Relaxed structures: RuFeCoGa

In RuFeCoGa, one Co atom in 8 was replaced by Al, Ni or Pd. All runs used one cell of 32 atoms, in which the atoms and the lattice relaxed.

Al substituting for Co in RuFeCoGa (F-43m), 1 in 8, spin-polarized, relaxed in r2SCAN (VASP):
{"group": "F-43m", "cell": {"a": 11.731}, "sites": [["Al", "4d", 0.25, 0.25, 0.75], ["Co", "4c", 0.25, 0.25, 0.25], ["Co", "24f", 0, 0, 0.2502], ["Fe", "16e", 0.1216, 0.1216, 0.6216], ["Fe", "16e", 0.125, 0.125, 0.125], ["Ga", "16e", 0.1207, 0.1207, 0.8793], ["Ga", "16e", 0.1255, 0.1255, 0.3745], ["Ru", "4a", 0, 0, 0], ["Ru", "4b", 0, 0, 0.5], ["Ru", "24g", 0.0044, 0.25, 0.75]]}

Al substituting for Co in RuFeCoGa (F-43m), 1 in 8, spin-polarized, relaxed in PBEsol (Quantum ESPRESSO):
{"group": "F-43m", "cell": {"a": 11.637}, "sites": [["Al", "4d", 0.25, 0.25, 0.75], ["Co", "4c", 0.25, 0.25, 0.25], ["Co", "24f", 0, 0, 0.2506], ["Fe", "16e", 0.1225, 0.1225, 0.6225], ["Fe", "16e", 0.1257, 0.1257, 0.1257], ["Ga", "16e", 0.1207, 0.1207, 0.8793], ["Ga", "16e", 0.1257, 0.1257, 0.3743], ["Ru", "4a", 0, 0, 0], ["Ru", "4b", 0, 0, 0.5], ["Ru", "24g", 0.0043, 0.25, 0.75]]}

Ni substituting for Co in RuFeCoGa (F-43m), 1 in 8, spin-polarized, relaxed in r2SCAN (VASP):
{"group": "F-43m", "cell": {"a": 11.691}, "sites": [["Co", "4c", 0.25, 0.25, 0.25], ["Co", "24f", 0, 0, 0.2501], ["Fe", "16e", 0.1234, 0.1234, 0.6234], ["Fe", "16e", 0.1248, 0.1248, 0.1248], ["Ga", "16e", 0.1248, 0.1248, 0.8752], ["Ga", "16e", 0.1257, 0.1257, 0.3743], ["Ni", "4d", 0.25, 0.25, 0.75], ["Ru", "4a", 0, 0, 0], ["Ru", "4b", 0, 0, 0.5], ["Ru", "24g", 0.0011, 0.25, 0.75]]}

Ni substituting for Co in RuFeCoGa (F-43m), 1 in 8, spin-polarized, relaxed in PBEsol (Quantum ESPRESSO):
{"group": "F-43m", "cell": {"a": 11.602}, "sites": [["Co", "4c", 0.25, 0.25, 0.25], ["Co", "24f", 0, 0, 0.2501], ["Fe", "16e", 0.1235, 0.1235, 0.6235], ["Fe", "16e", 0.1248, 0.1248, 0.1248], ["Ga", "16e", 0.1248, 0.1248, 0.8752], ["Ga", "16e", 0.1255, 0.1255, 0.3745], ["Ni", "4d", 0.25, 0.25, 0.75], ["Ru", "4a", 0, 0, 0], ["Ru", "4b", 0, 0, 0.5], ["Ru", "24g", 0.0009, 0.25, 0.75]]}

Pd substituting for Co in RuFeCoGa (F-43m), 1 in 8, spin-polarized, relaxed in r2SCAN (VASP):
{"group": "F-43m", "cell": {"a": 11.736}, "sites": [["Co", "4c", 0.25, 0.25, 0.25], ["Co", "24f", 0, 0, 0.2503], ["Fe", "16e", 0.1214, 0.1214, 0.6214], ["Fe", "16e", 0.125, 0.125, 0.125], ["Ga", "16e", 0.123, 0.123, 0.877], ["Ga", "16e", 0.126, 0.126, 0.374], ["Pd", "4d", 0.25, 0.25, 0.75], ["Ru", "4a", 0, 0, 0], ["Ru", "4b", 0, 0, 0.5], ["Ru", "24g", 0, 0.25, 0.25]]}

Pd substituting for Co in RuFeCoGa (F-43m), 1 in 8, spin-polarized, relaxed in PBEsol (Quantum ESPRESSO):
{"group": "F-43m", "cell": {"a": 11.647}, "sites": [["Co", "4c", 0.25, 0.25, 0.25], ["Co", "24f", 0, 0, 0.2504], ["Fe", "16e", 0.1214, 0.1214, 0.6214], ["Fe", "16e", 0.1249, 0.1249, 0.1249], ["Ga", "16e", 0.123, 0.123, 0.877], ["Ga", "16e", 0.1258, 0.1258, 0.3742], ["Pd", "4d", 0.25, 0.25, 0.75], ["Ru", "4a", 0, 0, 0], ["Ru", "4b", 0, 0, 0.5], ["Ru", "24g", 0.0001, 0.25, 0.25]]}
